Relaxed structures: Sn3GeO5

One point defect at a time was put into Sn3GeO5: O vacancy (site 2 of 5); Ge vacancy; Sn vacancy (site 3 of 3). The perfect cell has 36 atoms. Its lattice was held, and the atoms relaxed.

Sn3GeO5 (P21), relaxed in r2SCAN+D3(BJ) (our DFT code):
{"group": "P2_1", "cell": {"a": 5.357, "b": 9.911, "c": 5.463, "beta": 93.55}, "sites": [["Ge", "2a", 0.457, 0.025, 0.5562], ["O", "2a", 0.1706, 0.6672, 0.8589], ["O", "2a", 0.2332, 0.5766, 0.363], ["O", "2a", 0.284, 0.092, 0.7961], ["O", "2a", 0.3208, 0.0962, 0.2835], ["O", "2a", 0.4248, 0.8488, 0.5561], ["Sn", "2a", 0.0036, 0.9988, 0.0031], ["Sn", "2a", 0.0529, 0.7498, 0.5091], ["Sn", "2a", 0.4748, 0.2513, 0.0507]]}

Sn3GeO5 (P21), relaxed in vdW-DF2 (SIESTA):
{"group": "P2_1", "cell": {"a": 5.517, "b": 10.691, "c": 5.719, "beta": 93.26}, "sites": [["Ge", "2a", 0.4606, 0.0198, 0.5626], ["O", "2a", 0.1493, 0.6895, 0.8738], ["O", "2a", 0.2172, 0.5608, 0.3783], ["O", "2a", 0.3054, 0.0837, 0.8161], ["O", "2a", 0.3114, 0.1009, 0.3081], ["O", "2a", 0.4243, 0.8511, 0.546], ["Sn", "2a", 0.0039, 0.5078, 0.9844], ["Sn", "2a", 0.0355, 0.7408, 0.4984], ["Sn", "2a", 0.473, 0.2512, 0.0631]]}

A neutral O vacancy (site 2 of 5) in Sn3GeO5 (P21), 36-atom cell, relaxed in HSE06 (our DFT code):
35
Lattice="-5.1031 0 -5.5148 5.7493 0 -5.5089 0 -10.1204 0" pbc="T T T"
Sn 0.72 -5.005 -10.897
O -1.815 -1.499 -8.568
Sn 1.102 -7.837 -8.295
Sn 0.095 -2.515 -8.274
O 2.764 -6.523 -7.886
Ge -2.54 -4.789 -7.916
Ge 2.891 -4.773 -7.902
O -0.897 -4.265 -7.482
O -1.285 -9.13 -7.171
O 4.2 -9.167 -7.136
O -3.548 -4.148 -6.613
O 1.856 -4.141 -6.607
O -4.093 -8.487 -6.3
O 1.394 -8.426 -6.277
Sn -2.168 -7.696 -5.854
Sn 3.293 -7.63 -5.771
Sn 0.224 -5.001 -5.537
Sn 0.419 -10.075 -5.391
Sn 2.864 -2.6 -5.173
Sn -2.581 -2.475 -5.123
O -0.683 -3.312 -4.725
O 4.783 -3.34 -4.667
O 4.133 -9.322 -4.489
O -1.269 -9.209 -4.438
O -3.459 -4.095 -3.91
O 1.98 -4.082 -3.903
O 1.535 -9.307 -3.516
Ge 3.171 -9.87 -3.103
Ge -2.435 -9.79 -3.135
O -2.086 -1.45 -3.131
Sn -0.216 -2.546 -2.792
Sn 0.519 -7.577 -2.669
O 2.432 -6.538 -2.451
O -1.248 -4.216 -1.972
Sn -0.177 -0.05 -0.347

A neutral O vacancy (site 2 of 5) in Sn3GeO5 (P21), 36-atom cell, relaxed in PBEsol (our DFT code):
35
Lattice="-5.0048 0 -5.4487 5.6832 0 -5.4842 0 -9.9302 0" pbc="T T T"
O -1.77 -1.54 -8.432
Sn 0.992 -7.655 -8.233
Sn 0.27 -2.499 -8.236
Ge -2.402 -4.729 -7.875
Ge 2.934 -4.678 -7.874
O 2.788 -6.434 -7.844
O -0.727 -4.265 -7.475
O 4.16 -8.944 -7.072
O -1.223 -8.952 -7.042
O -3.387 -4.04 -6.551
O 1.919 -4.003 -6.565
O -4.043 -8.316 -6.164
O 1.335 -8.27 -6.211
Sn -2.16 -7.427 -5.775
Sn 3.209 -7.432 -5.678
Sn -4.978 -4.953 -5.444
Sn 0.34 -4.969 -5.444
Sn 0.302 0.001 -5.413
Sn 2.842 -2.441 -5.151
Sn -2.502 -2.396 -5.136
O -0.623 -3.267 -4.71
O 4.74 -3.26 -4.72
O 4.08 -9.128 -4.407
O -1.27 -8.947 -4.341
O -3.423 -3.971 -3.871
O 1.942 -4.001 -3.908
O 1.431 -9.197 -3.45
Ge -2.469 -9.602 -3.074
O -2.046 -1.448 -3.053
Ge 3.086 -9.711 -3.035
Sn -0.094 -2.453 -2.794
Sn 0.364 -7.479 -2.648
O 2.432 -6.485 -2.47
O -1.095 -4.187 -1.975
Sn -0.185 -0.103 -0.301

A neutral O vacancy (site 2 of 5) in Sn3GeO5 (P21), 36-atom cell, relaxed in r2SCAN (our DFT code):
35
Lattice="-5.0614 0 -5.4818 5.7182 0 -5.4908 0 -10.0393 0" pbc="T T T"
Sn 0.681 -4.978 -10.935
O -1.802 -1.521 -8.505
Sn 1.071 -7.745 -8.257
Sn 0.161 -2.508 -8.253
Ge -2.474 -4.769 -7.896
Ge 2.914 -4.731 -7.883
O 2.782 -6.481 -7.846
O -0.825 -4.259 -7.476
O -1.272 -9.069 -7.092
O 4.171 -9.067 -7.092
O -3.474 -4.111 -6.585
O 1.892 -4.082 -6.58
O -4.074 -8.408 -6.24
O 1.355 -8.358 -6.24
Sn -2.17 -7.572 -5.807
Sn 3.241 -7.553 -5.698
Sn 0.301 -4.992 -5.472
Sn 0.338 -10.011 -5.419
Sn 2.85 -2.524 -5.166
Sn -2.543 -2.463 -5.136
O -0.65 -3.304 -4.706
O 4.759 -3.301 -4.692
O 4.095 -9.249 -4.445
O -1.279 -9.096 -4.387
O 1.974 -4.062 -3.913
O -3.427 -4.046 -3.893
O 1.488 -9.254 -3.481
Ge 3.125 -9.807 -3.062
Ge -2.451 -9.71 -3.099
O -2.062 -1.447 -3.096
Sn -0.166 -2.489 -2.792
Sn 0.463 -7.532 -2.661
O 2.439 -6.522 -2.449
O -1.177 -4.193 -1.961
Sn -0.183 -0.065 -0.327

A neutral O vacancy (site 2 of 5) in Sn3GeO5 (P21), 36-atom cell, relaxed in r2SCAN+D3(BJ) (our DFT code):
35
Lattice="-5.0269 0 -5.4454 5.6872 0 -5.4615 0 -9.9113 0" pbc="T T T"
O -1.793 -1.525 -8.439
Sn 1.035 -7.635 -8.206
Sn 0.202 -2.468 -8.215
Ge -2.431 -4.712 -7.865
Ge 2.92 -4.665 -7.855
O 2.783 -6.412 -7.81
O -0.78 -4.22 -7.446
O -1.263 -8.951 -7.02
O 4.148 -8.94 -7.038
O -3.429 -4.042 -6.557
O 1.896 -4.008 -6.558
O -4.052 -8.311 -6.177
O 1.344 -8.269 -6.198
Sn -2.169 -7.438 -5.751
Sn 3.208 -7.434 -5.642
Sn 0.306 -9.906 -5.392
Sn 0.33 -4.957 -5.439
Sn -4.991 -4.937 -5.424
Sn 2.845 -2.463 -5.156
Sn -2.511 -2.411 -5.137
O -0.642 -3.283 -4.685
O 4.736 -3.27 -4.68
O 4.067 -9.118 -4.397
O -1.275 -8.952 -4.337
O -3.41 -3.982 -3.886
O 1.964 -4.009 -3.911
O 1.452 -9.147 -3.446
Ge -2.459 -9.58 -3.065
O -2.058 -1.439 -3.066
Ge 3.088 -9.685 -3.024
Sn -0.138 -2.439 -2.789
Sn 0.418 -7.435 -2.634
O 2.436 -6.462 -2.443
O -1.14 -4.142 -1.957
Sn -0.191 -0.09 -0.305

A neutral O vacancy (site 2 of 5) in Sn3GeO5 (P21), 36-atom cell, relaxed in vdW-DF2 (SIESTA):
35
Lattice="-5.1885 0 -5.7131 5.845 0 -5.7066 0 -10.6912 0" pbc="T T T"
Sn 0.648 -5.263 -11.326
O 2.256 -4.274 -9.655
O -1.857 -1.612 -8.786
Sn 0.291 -2.794 -8.556
Sn 0.822 -8.226 -8.536
O 2.777 -6.917 -8.218
Ge -2.5 -5.153 -8.222
Ge 2.989 -5.112 -8.183
O -0.733 -4.719 -7.889
O -1.218 -9.615 -7.492
O -3.42 -4.499 -6.755
O 2.032 -4.397 -6.769
O -4.277 -8.723 -6.421
O 1.234 -8.698 -6.399
Sn -2.217 -8.029 -6.077
Sn 3.304 -8.018 -5.976
Sn 0.318 -10.613 -5.673
Sn 0.292 -5.259 -5.612
Sn 2.902 -2.665 -5.318
Sn -2.61 -2.631 -5.344
O -0.549 -3.321 -4.995
O 4.973 -3.33 -4.985
O 4.151 -9.873 -4.653
O -1.422 -9.71 -4.634
O 1.955 -4.284 -3.963
O 1.428 -10.018 -3.517
Ge 3.186 -10.5 -3.196
Ge -2.613 -10.403 -3.231
O -2.115 -1.548 -3.191
Sn -0.101 -2.739 -2.853
Sn 0.365 -8.085 -2.846
O 2.525 -6.957 -2.658
O -1.097 -4.686 -2.154
O -1.556 -9.585 -1.741
Sn -0.129 -10.654 -0.405

A neutral Sn vacancy (site 3 of 3) in Sn3GeO5 (P21), 36-atom cell, relaxed in HSE06 (our DFT code):
35
Lattice="-5.1031 0 -5.5148 5.7493 0 -5.5089 0 -10.1204 0" pbc="T T T"
O -0.121 -3.225 -9.975
O 1.993 -9.567 -8.852
Sn 0.872 -7.884 -8.175
Ge 2.653 -5.004 -8.13
Sn 0.111 -2.44 -8.022
O 2.724 -6.727 -7.841
O -2.864 -6.252 -7.62
O -1.272 -9.188 -7.161
O 1.343 -4.255 -7.231
O -1.238 -3.965 -7.238
O 4.262 -9.054 -7.07
O -4.073 -8.352 -6.226
O 1.369 -8.426 -6.201
Sn -2.103 -7.745 -5.767
Sn 3.254 -7.553 -5.79
Sn 0.018 -4.947 -5.732
Sn -4.954 -4.852 -5.354
Sn 0.593 -0.017 -5.3
Sn 3.044 -2.571 -5.112
O -0.169 -3.108 -4.803
O 4.198 -9.347 -4.454
O -1.203 -9.407 -4.426
O -3.192 -4.54 -4.284
O 2.32 -4.279 -4.186
O 1.565 -9.217 -3.453
O 3.137 -1.511 -3.174
Ge 3.174 -9.875 -3.111
Ge -2.081 -9.907 -2.993
Sn -0.536 -3.024 -2.939
Sn 0.528 -7.469 -2.579
O -1.597 -1.433 -2.586
Ge 2.403 -4.554 -2.48
O -1.615 -4.326 -1.964
O 0.986 -3.65 -1.763
Sn 0 -10.107 -0.191

A neutral Sn vacancy (site 3 of 3) in Sn3GeO5 (P21), 36-atom cell, relaxed in r2SCAN (our DFT code):
35
Lattice="-5.0614 0 -5.4818 5.7182 0 -5.4908 0 -10.0393 0" pbc="T T T"
O -0.097 -3.21 -9.938
O 1.92 -9.464 -8.863
Sn 0.809 -7.765 -8.147
Ge 2.688 -4.952 -8.093
Sn 0.154 -2.422 -7.986
O 2.725 -6.684 -7.84
O -2.806 -6.25 -7.604
O 1.398 -4.196 -7.162
O -1.17 -3.963 -7.205
O -1.25 -9.093 -7.116
O 4.222 -8.992 -7.048
O -4.054 -8.275 -6.18
O 1.34 -8.347 -6.188
Sn 3.235 -7.493 -5.77
Sn -2.101 -7.618 -5.727
Sn 0.089 -4.922 -5.658
Sn -4.868 -4.823 -5.333
Sn 0.544 -0.032 -5.322
Sn 3.027 -2.542 -5.109
O -0.128 -3.056 -4.779
O -1.229 -9.324 -4.416
O 4.175 -9.286 -4.428
O -3.111 -4.427 -4.25
O 2.31 -4.272 -4.186
O 1.523 -9.165 -3.44
Ge 3.137 -9.807 -3.087
O 3.103 -1.528 -3.133
Ge -2.12 -9.825 -2.988
Sn -0.505 -2.966 -2.906
Sn 0.483 -7.428 -2.584
O -1.72 -1.462 -2.616
Ge 2.425 -4.543 -2.477
O -1.541 -4.31 -1.909
O 1.026 -3.628 -1.727
Sn 0.054 -0.007 -0.126

A neutral Sn vacancy (site 3 of 3) in Sn3GeO5 (P21), 36-atom cell, relaxed in r2SCAN+D3(BJ) (our DFT code):
35
Lattice="-5.0269 0 -5.4454 5.6872 0 -5.4615 0 -9.9113 0" pbc="T T T"
O -0.084 -3.173 -9.892
O 1.861 -9.341 -8.83
Sn 0.763 -7.625 -8.1
Ge 2.711 -4.879 -8.054
Sn 0.18 -2.386 -7.941
O 2.719 -6.613 -7.826
O -2.764 -6.209 -7.582
O -1.117 -3.937 -7.163
O -1.241 -8.962 -7.061
O 1.439 -4.123 -7.099
O 4.188 -8.878 -7.009
O 1.32 -8.233 -6.158
O -4.037 -8.166 -6.126
Sn -2.103 -7.467 -5.68
Sn 3.215 -7.389 -5.732
Sn 0.151 -4.88 -5.595
Sn -4.945 -0.028 -5.521
Sn -4.809 -4.776 -5.304
Sn 0.497 -0.05 -5.331
Sn 3.011 -2.495 -5.099
O -0.096 -3.005 -4.746
O -1.254 -9.197 -4.396
O 4.138 -9.166 -4.396
O -3.056 -4.317 -4.225
O 2.309 -4.239 -4.184
O 1.476 -9.068 -3.413
Ge 3.095 -9.686 -3.056
O 3.072 -1.532 -3.095
Ge -2.145 -9.697 -2.97
Sn -0.474 -2.905 -2.874
Sn 0.442 -7.34 -2.572
O -1.777 -1.471 -2.621
Ge 2.442 -4.499 -2.472
O -1.487 -4.268 -1.877
O 1.058 -3.578 -1.706

A neutral Sn vacancy (site 3 of 3) in Sn3GeO5 (P21), 36-atom cell, relaxed in vdW-DF2 (SIESTA):
35
Lattice="-5.1885 0 -5.7131 5.845 0 -5.7066 0 -10.6912 0" pbc="T T T"
O -0.098 -3.183 -10.549
O 1.855 -10.358 -9.017
Sn 0.769 -8.373 -8.52
Ge 2.802 -5.288 -8.396
Sn 0.151 -2.521 -8.43
O 2.8 -7.095 -8.209
O -3.008 -6.553 -7.732
O -1.058 -4.321 -7.662
O -1.249 -9.638 -7.528
O 1.681 -4.403 -7.237
O -4.243 -8.708 -6.352
O 1.235 -8.718 -6.361
Sn -2.184 -8.091 -5.975
Sn 3.287 -7.992 -5.991
Sn 0.122 -5.148 -5.826
Sn -4.979 -4.995 -5.583
Sn 0.491 -0.013 -5.644
Sn 2.941 -2.753 -5.382
O -0.04 -3.062 -4.974
O -1.452 -10.121 -4.681
O 4.109 -9.944 -4.725
O 2.345 -4.689 -4.36
O -3.15 -4.631 -4.361
O 1.409 -9.962 -3.518
Ge 3.149 -10.493 -3.24
O 3.206 -1.62 -3.196
Ge -2.194 -10.575 -3.086
Sn -0.472 -3.129 -3.021
Sn 0.378 -8.013 -2.709
Ge 2.5 -4.851 -2.564
O -1.63 -1.544 -2.379
O -1.358 -4.754 -2.117
O -1.46 -9.521 -1.75
O 1.162 -3.719 -1.757
Sn 0.085 -0.032 -0.193
